Relaxed structures: SrHg2InBi

In SrHg2InBi, a fraction x of the Bi atoms was replaced by Sb. Every composition used one cell of 10 atoms with 2 of these sites, and the atoms and the lattice relaxed.

Sr2Hg4In2BiSb (Cm), relaxed in PBEsol (Quantum ESPRESSO):
{"group": "Cm", "cell": {"a": 12.358, "b": 5.081, "c": 9.992, "beta": 118.07}, "sites": [["Bi", "2a", 0.3703, 0.5, 0.9296], ["Hg", "2a", 0.0941, 0.5, 0.8987], ["Hg", "2a", 0.148, 0, 0.3712], ["Hg", "2a", 0.3422, 0.5, 0.615], ["Hg", "2a", 0.4076, 0, 0.1073], ["In", "2a", 0.0696, 0.5, 0.4226], ["In", "2a", 0.4287, 0, 0.5839], ["Sb", "2a", 0.142, 0, 0.074], ["Sr", "2a", 0.1677, 0, 0.717], ["Sr", "2a", 0.3297, 0.5, 0.2806]]}

SrHg2InSb (C2/m), relaxed in PBEsol (Quantum ESPRESSO):
{"group": "C2/m", "cell": {"a": 12.226, "b": 5.049, "c": 9.947, "beta": 117.97}, "sites": [["Hg", "4i", 0.0945, 0.5, 0.8964], ["Hg", "4i", 0.1509, 0, 0.3715], ["In", "4i", 0.0704, 0.5, 0.4193], ["Sb", "4i", 0.1333, 0, 0.0677], ["Sr", "4i", 0.1737, 0, 0.7187]]}
